Relaxed structures: GeBiSb3Te7

In GeBiSb3Te7, every Sb atom was replaced by Ga or In. Each began in the structure of GeBiSb3Te7, and the atoms and the lattice relaxed within its symmetry.

GeBiSb3Te7 (P3m1), relaxed in LDA (VASP):
{"group": "P3m1", "cell": {"a": 4.26, "c": 23.144}, "sites": [["Bi", "1b", "1/3", "2/3", 0.085], ["Ge", "1a", 0, 0, 0.5007], ["Sb", "1b", "1/3", "2/3", 0.3452], ["Sb", "1c", "2/3", "1/3", 0.6563], ["Sb", "1c", "2/3", "1/3", 0.9122], ["Te", "1a", 0, 0, 0.2718], ["Te", "1a", 0, 0, 0.7298], ["Te", "1a", 0, 0, 0.9961], ["Te", "1b", "1/3", "2/3", 0.5717], ["Te", "1b", "1/3", "2/3", 0.8388], ["Te", "1c", "2/3", "1/3", 0.1623], ["Te", "1c", "2/3", "1/3", 0.43]]}

GeBiGa3Te7 (P3m1), unstable to distortion according to a learned potential, relaxed in LDA (VASP):
{"group": "P3m1", "cell": {"a": 4.069, "c": 22.438}, "sites": [["Bi", "1b", "1/3", "2/3", 0.0821], ["Ga", "1b", "1/3", "2/3", 0.3452], ["Ga", "1c", "2/3", "1/3", 0.6607], ["Ga", "1c", "2/3", "1/3", 0.9058], ["Ge", "1a", 0, 0, 0.5019], ["Te", "1a", 0, 0, 0.2833], ["Te", "1a", 0, 0, 0.721], ["Te", "1a", 0, 0, 0.9863], ["Te", "1b", "1/3", "2/3", 0.5759], ["Te", "1b", "1/3", "2/3", 0.8442], ["Te", "1c", "2/3", "1/3", 0.1667], ["Te", "1c", "2/3", "1/3", 0.4271]]}

GeBiIn3Te7 (P3m1), relaxed in LDA (VASP):
{"group": "P3m1", "cell": {"a": 4.249, "c": 22.471}, "sites": [["Bi", "1b", "1/3", "2/3", 0.0844], ["Ge", "1a", 0, 0, 0.5012], ["In", "1b", "1/3", "2/3", 0.3446], ["In", "1c", "2/3", "1/3", 0.6589], ["In", "1c", "2/3", "1/3", 0.9085], ["Te", "1a", 0, 0, 0.2778], ["Te", "1a", 0, 0, 0.7247], ["Te", "1a", 0, 0, 0.9917], ["Te", "1b", "1/3", "2/3", 0.573], ["Te", "1b", "1/3", "2/3", 0.8417], ["Te", "1c", "2/3", "1/3", 0.164], ["Te", "1c", "2/3", "1/3", 0.4295]]}

GeBiGa3Te7 (P3m1), held on the lattice of GeBiSb3Te7, relaxed in rVV10 (our DFT code):
{"group": "P3m1", "cell": {"a": 4.398, "c": 24.025}, "sites": [["Bi", "1b", "1/3", "2/3", 0.0554], ["Ga", "1b", "1/3", "2/3", 0.3646], ["Ga", "1c", "2/3", "1/3", 0.6681], ["Ga", "1c", "2/3", "1/3", 0.8876], ["Ge", "1a", 0, 0, 0.518], ["Te", "1a", 0, 0, 0.3112], ["Te", "1a", 0, 0, 0.7261], ["Te", "1a", 0, 0, 0.9655], ["Te", "1b", "1/3", "2/3", 0.5919], ["Te", "1b", "1/3", "2/3", 0.8296], ["Te", "1c", "2/3", "1/3", 0.13], ["Te", "1c", "2/3", "1/3", 0.4519]]}

GeBiGa3Te7 (P3m1), held on the lattice of GeBiSb3Te7, relaxed in LDA (VASP):
{"group": "P3m1", "cell": {"a": 4.261, "c": 23.119}, "sites": [["Bi", "1b", "1/3", "2/3", 0.0453], ["Ga", "1b", "1/3", "2/3", 0.3766], ["Ga", "1c", "2/3", "1/3", 0.6686], ["Ga", "1c", "2/3", "1/3", 0.8815], ["Ge", "1a", 0, 0, 0.5243], ["Te", "1a", 0, 0, 0.3231], ["Te", "1a", 0, 0, 0.7272], ["Te", "1a", 0, 0, 0.955], ["Te", "1b", "1/3", "2/3", 0.5961], ["Te", "1b", "1/3", "2/3", 0.8228], ["Te", "1c", "2/3", "1/3", 0.1211], ["Te", "1c", "2/3", "1/3", 0.4585]]}
